Relaxed structures: Zn5Se4Te

In Zn5Se4Te, a fraction x of the Se atoms was replaced by S. Every composition used one cell of 10 atoms with 4 of these sites, and the atoms and the lattice relaxed.

Zn5Se2S2Te (Imm2), relaxed in PBEsol:
{"group": "Imm2", "cell": {"a": 3.969, "b": 19.826, "c": 5.599}, "sites": [["S", "4d", 0, 0.3983, 0.7478], ["Se", "4d", 0, 0.2026, 0.7518], ["Te", "2a", 0, 0, 0.7511], ["Zn", "2b", 0, 0.5, 0.959], ["Zn", "4d", 0, 0.1065, 0.0212], ["Zn", "4d", 0, 0.305, 0.9991]]}

Zn5Se2S2Te (Imm2), relaxed in r2SCAN:
{"group": "Imm2", "cell": {"a": 3.996, "b": 19.957, "c": 5.633}, "sites": [["S", "4d", 0, 0.3982, 0.7481], ["Se", "4d", 0, 0.2025, 0.7516], ["Te", "2a", 0, 0, 0.751], ["Zn", "2b", 0, 0.5, 0.9595], ["Zn", "4d", 0, 0.1065, 0.0209], ["Zn", "4d", 0, 0.3047, 0.9992]]}

Zn5SeS3Te (Cm), relaxed in r2SCAN:
{"group": "Cm", "cell": {"a": 20.548, "b": 3.957, "c": 5.571, "beta": 105.72}, "sites": [["S", "2a", 0.1041, 0.5, 0.8543], ["S", "2a", 0.2022, 0, 0.4508], ["S", "2a", 0.3964, 0, 0.6488], ["Se", "2a", 0.2955, 0.5, 0.0438], ["Te", "2a", 0.0017, 0, 0.2506], ["Zn", "2a", 0.1108, 0, 0.0937], ["Zn", "2a", 0.1957, 0.5, 0.6782], ["Zn", "2a", 0.3002, 0, 0.3072], ["Zn", "2a", 0.3935, 0.5, 0.877], ["Zn", "2a", 0.4999, 0, 0.5455]]}

Zn5S4Te (Imm2), relaxed in r2SCAN:
{"group": "Imm2", "cell": {"a": 3.919, "b": 19.607, "c": 5.508}, "sites": [["S", "4d", 0, 0.2045, 0.7515], ["S", "4d", 0, 0.3942, 0.7492], ["Te", "2a", 0, 0, 0.7513], ["Zn", "2b", 0, 0.5, 0.9491], ["Zn", "4d", 0, 0.1109, 0.0122], ["Zn", "4d", 0, 0.3, 0.0119]]}
